Relaxed structures: Y3CuZn2

Films of Y3CuZn2 were cut with (110) or (101) faces. Each has the bulk's composition, and bare surfaces. Indices refer to the conventional cell of the ordered crystal (P4/mmm). On the cubic axes of the simpler crystal in which Cu and Zn aren't told apart, (110) is of the type {110} and (101) is of the type {310}. The in-plane lattice was held at the bulk's, and all atoms relaxed.

Y3CuZn2 (P4/mmm), relaxed in PBEsol:
{"group": "P4/mmm", "cell": {"a": 3.48, "c": 10.505}, "sites": [["Cu", "1d", 0.5, 0.5, 0.5], ["Y", "1a", 0, 0, 0], ["Y", "2g", 0, 0, 0.3389], ["Zn", "2h", 0.5, 0.5, 0.1672]]}

The (110) surface of Y3CuZn2 (P4/mmm), 9.8 Å film, relaxed in r2SCAN:
24
Lattice="10.6682 0 0 0 4.9755 0 0 0 20.3823" pbc="T T F"
Y 0 2.488 6.411
Y 3.613 2.488 6.455
Y 7.055 2.488 6.455
Zn 1.785 0 6.602
Zn 8.883 0 6.602
Cu 5.334 0 6.787
Cu 5.334 2.488 8.7
Zn 1.767 2.488 8.821
Zn 8.902 2.488 8.821
Y 0 0 9.011
Y 3.615 0 9.002
Y 7.053 0 9.002
Y 0 2.488 11.371
Y 3.615 2.488 11.38
Y 7.053 2.488 11.38
Zn 1.767 0 11.561
Zn 8.902 0 11.561
Cu 5.334 0 11.682
Cu 5.334 2.488 13.595
Zn 1.785 2.488 13.78
Zn 8.883 2.488 13.78
Y 3.613 0 13.927
Y 7.055 0 13.927
Y 0 0 13.971

The (110) surface of Y3CuZn2 (P4/mmm), 9.8 Å film, relaxed in PBEsol:
24
Lattice="10.5051 0 0 0 4.9215 0 0 0 20.3823" pbc="T T F"
Y 0 2.461 6.449
Y 3.558 2.461 6.491
Y 6.947 2.461 6.491
Zn 1.76 0 6.65
Zn 8.745 0 6.65
Cu 5.253 0 6.828
Cu 5.253 2.461 8.717
Zn 1.738 2.461 8.831
Zn 8.767 2.461 8.831
Y 0 0 9.034
Y 3.553 0 9.022
Y 6.952 0 9.022
Y 0 2.461 11.349
Y 3.553 2.461 11.361
Y 6.952 2.461 11.361
Zn 1.738 0 11.552
Zn 8.767 0 11.552
Cu 5.253 0 11.666
Cu 5.253 2.461 13.555
Zn 1.76 2.461 13.732
Zn 8.745 2.461 13.732
Y 0 0 13.933
Y 3.558 0 13.891
Y 6.947 0 13.891

The (101) surface of Y3CuZn2 (P4/mmm), 13.2 Å film, relaxed in r2SCAN:
24
Lattice="11.2334 0 0 0 3.5182 0 0 0 25.1498" pbc="T T F"
Zn 0.825 1.759 6.238
Y 6.198 0 6.655
Y 9.948 0 7.502
Cu 4.574 1.759 8.074
Y 2.301 0 8.309
Zn 7.624 1.759 8.575
Zn 0.117 1.759 9.614
Y 5.511 0 10.074
Cu 3.188 1.759 10.544
Y 8.979 0 10.777
Y 1.258 0 11.87
Zn 6.881 1.759 12.179
Zn 10.031 1.759 12.971
Y 4.421 0 13.28
Y 7.934 0 14.373
Cu 2.491 1.759 14.606
Y 0.168 0 15.076
Zn 5.562 1.759 15.536
Zn 9.288 1.759 16.575
Y 3.378 0 16.841
Cu 1.105 1.759 17.076
Y 6.965 0 17.648
Y 10.714 0 18.495
Zn 4.854 1.759 18.912

The (101) surface of Y3CuZn2 (P4/mmm), 13.2 Å film, relaxed in PBEsol:
24
Lattice="11.0665 0 0 0 3.48 0 0 0 25.1498" pbc="T T F"
Zn 1.14 1.74 6.446
Y 6.136 0 6.699
Y 9.927 0 7.553
Cu 4.502 1.74 8.11
Zn 7.63 1.74 8.536
Y 2.29 0 8.582
Zn 0.05 1.74 9.724
Y 5.53 0 10.053
Y 8.838 0 10.794
Cu 3.272 1.74 10.768
Y 1.216 0 11.965
Zn 6.786 1.74 12.208
Zn 9.875 1.74 12.942
Y 4.379 0 13.185
Y 7.823 0 14.356
Cu 2.323 1.74 14.382
Y 0.065 0 15.097
Zn 5.545 1.74 15.425
Y 3.305 0 16.568
Zn 9.032 1.74 16.614
Cu 1.092 1.74 17.04
Y 6.734 0 17.597
Y 10.525 0 18.451
Zn 4.455 1.74 18.704
